Relaxed structures: CdPb3O4

Sheets with different numbers of (001) layers were taken from layered CdPb3O4, stacked as in the bulk. Each sheet stands free in vacuum, and its atoms and in-plane lattice relaxed.

A sheet of CdPb3O4 (P4mm), 1 layer, relaxed in PBE+D3(BJ) (VASP):
8
Lattice="4.1427 0 0 0 4.1427 0 0 0 19.3174" pbc="T T F"
Pb 2.071 2.071 6.408
O 2.071 0 7.563
O 0 2.071 7.563
Pb 0 0 8.722
Cd 2.071 2.071 11.023
O 2.071 0 11.771
O 0 2.071 11.771
Pb 0 0 12.908

A sheet of CdPb3O4 (P4mm), 2 layers, relaxed in PBE+D3(BJ) (VASP):
16
Lattice="4.1512 0 0 0 4.1512 0 0 0 28.0908" pbc="T T F"
Pb 2.076 2.076 6.359
O 2.076 0 7.51
O 0 2.076 7.51
Pb 0 0 8.664
Cd 2.076 2.076 10.927
O 2.076 0 11.658
O 0 2.076 11.658
Pb 0 0 12.787
Pb 2.076 2.076 15.301
O 2.076 0 16.447
O 0 2.076 16.447
Pb 0 0 17.594
Cd 2.076 2.076 19.856
O 2.076 0 20.599
O 0 2.076 20.599
Pb 0 0 21.733
